Relaxed structures: Pb3Se2Te

In Pb3Se2Te, every Pb atom was replaced by Ge or Sn. Each began in the structure of Pb3Se2Te, and the atoms and the lattice relaxed within its symmetry.

Pb3Se2Te (C2/c), relaxed in r2SCAN (our DFT code):
{"group": "C2/c", "cell": {"a": 7.702, "b": 13.396, "c": 7.714, "beta": 109.54}, "sites": [["Pb", "4d", 0.25, 0.25, 0.5], ["Pb", "8f", 0.2348, 0.089, 0.001], ["Se", "4e", 0, 0.0851, 0.25], ["Se", "4e", 0, 0.2559, 0.75], ["Te", "4e", 0, 0.4216, 0.25]]}

Pb3Se2Te (C2/c), relaxed in PBEsol (our DFT code):
{"group": "C2/c", "cell": {"a": 7.605, "b": 13.215, "c": 7.616, "beta": 109.53}, "sites": [["Pb", "4d", 0.25, 0.25, 0.5], ["Pb", "8f", 0.2333, 0.089, 0.9982], ["Se", "4e", 0, 0.085, 0.25], ["Se", "4e", 0, 0.2566, 0.75], ["Te", "4e", 0, 0.4224, 0.25]]}

Pb3Se2Te (C2/c), relaxed in r2SCAN+rVV10 (VASP):
{"group": "C2/c", "cell": {"a": 7.663, "b": 13.327, "c": 7.676, "beta": 109.54}, "sites": [["Pb", "4d", 0.25, 0.25, 0.5], ["Pb", "8f", 0.234, 0.089, 0.9996], ["Se", "4e", 0, 0.0851, 0.25], ["Se", "4e", 0, 0.2563, 0.75], ["Te", "4e", 0, 0.422, 0.25]]}

Pb3Se2Te (C2/c), relaxed in LDA (SIESTA):
{"group": "C2/c", "cell": {"a": 7.576, "b": 13.144, "c": 7.582, "beta": 109.5}, "sites": [["Pb", "4d", 0.25, 0.25, 0.5], ["Pb", "8f", 0.2333, 0.0888, 0.9972], ["Se", "4e", 0, 0.0847, 0.25], ["Se", "4e", 0, 0.2567, 0.75], ["Te", "4e", 0, 0.4226, 0.25]]}

Ge3Se2Te (C2/c), unstable to distortion according to a learned potential, relaxed in PBEsol (our DFT code):
{"group": "C2/c", "cell": {"a": 6.94, "b": 12.081, "c": 6.957, "beta": 109.49}, "sites": [["Ge", "4d", 0.25, 0.25, 0.5], ["Ge", "8f", 0.2361, 0.0889, 0.0015], ["Se", "4e", 0, 0.0847, 0.25], ["Se", "4e", 0, 0.2552, 0.75], ["Te", "4e", 0, 0.4214, 0.25]]}

Ge3Se2Te (C2/c), unstable to distortion according to a learned potential, relaxed in LDA (SIESTA):
{"group": "C2/c", "cell": {"a": 6.948, "b": 12.104, "c": 6.97, "beta": 109.53}, "sites": [["Ge", "4d", 0.25, 0.25, 0.5], ["Ge", "8f", 0.2366, 0.0885, 0.0011], ["Se", "4e", 0, 0.0849, 0.25], ["Se", "4e", 0, 0.2556, 0.75], ["Te", "4e", 0, 0.4213, 0.25]]}

Sn3Se2Te (C2/c), relaxed in PBEsol (our DFT code):
{"group": "C2/c", "cell": {"a": 7.395, "b": 12.916, "c": 7.432, "beta": 109.69}, "sites": [["Se", "4e", 0, 0.0854, 0.25], ["Se", "4e", 0, 0.2575, 0.75], ["Sn", "4d", 0.25, 0.25, 0.5], ["Sn", "8f", 0.2338, 0.0891, 0.9996], ["Te", "4e", 0, 0.4227, 0.25]]}

Sn3Se2Te (C2/c), relaxed in r2SCAN+rVV10 (VASP):
{"group": "C2/c", "cell": {"a": 7.44, "b": 13.039, "c": 7.486, "beta": 109.73}, "sites": [["Se", "4e", 0, 0.0864, 0.25], ["Se", "4e", 0, 0.2582, 0.75], ["Sn", "4d", 0.25, 0.25, 0.5], ["Sn", "8f", 0.2358, 0.089, 0.0031], ["Te", "4e", 0, 0.4223, 0.25]]}

Sn3Se2Te (C2/c), relaxed in LDA (SIESTA):
{"group": "C2/c", "cell": {"a": 7.393, "b": 12.886, "c": 7.421, "beta": 109.64}, "sites": [["Se", "4e", 0, 0.0849, 0.25], ["Se", "4e", 0, 0.2573, 0.75], ["Sn", "4d", 0.25, 0.25, 0.5], ["Sn", "8f", 0.234, 0.0888, 0.9985], ["Te", "4e", 0, 0.4227, 0.25]]}

Sn3Se2Te (C2/c), held on the lattice of Pb3Se2Te, relaxed in r2SCAN (our DFT code):
{"group": "C2/c", "cell": {"a": 7.702, "b": 13.396, "c": 7.715, "beta": 109.53}, "sites": [["Se", "4e", 0, 0.0956, 0.25], ["Se", "4e", 0, 0.2658, 0.75], ["Sn", "4d", 0.25, 0.25, 0.5], ["Sn", "8f", 0.2465, 0.0889, 0.027], ["Te", "4e", 0, 0.4216, 0.25]]}

Sn3Se2Te (C2/c), held on the lattice of Pb3Se2Te, relaxed in PBEsol (our DFT code):
{"group": "C2/c", "cell": {"a": 7.605, "b": 13.215, "c": 7.616, "beta": 109.53}, "sites": [["Se", "4e", 0, 0.0866, 0.25], ["Se", "4e", 0, 0.2573, 0.75], ["Sn", "4d", 0.25, 0.25, 0.5], ["Sn", "8f", 0.2376, 0.0894, 0.0066], ["Te", "4e", 0, 0.4218, 0.25]]}

Sn3Se2Te (C2/c), held on the lattice of Pb3Se2Te, relaxed in LDA (SIESTA):
{"group": "C2/c", "cell": {"a": 7.576, "b": 13.145, "c": 7.58, "beta": 109.51}, "sites": [["Se", "4e", 0, 0.0851, 0.25], ["Se", "4e", 0, 0.256, 0.75], ["Sn", "4d", 0.25, 0.25, 0.5], ["Sn", "8f", 0.2359, 0.0889, 0.0019], ["Te", "4e", 0, 0.4219, 0.25]]}
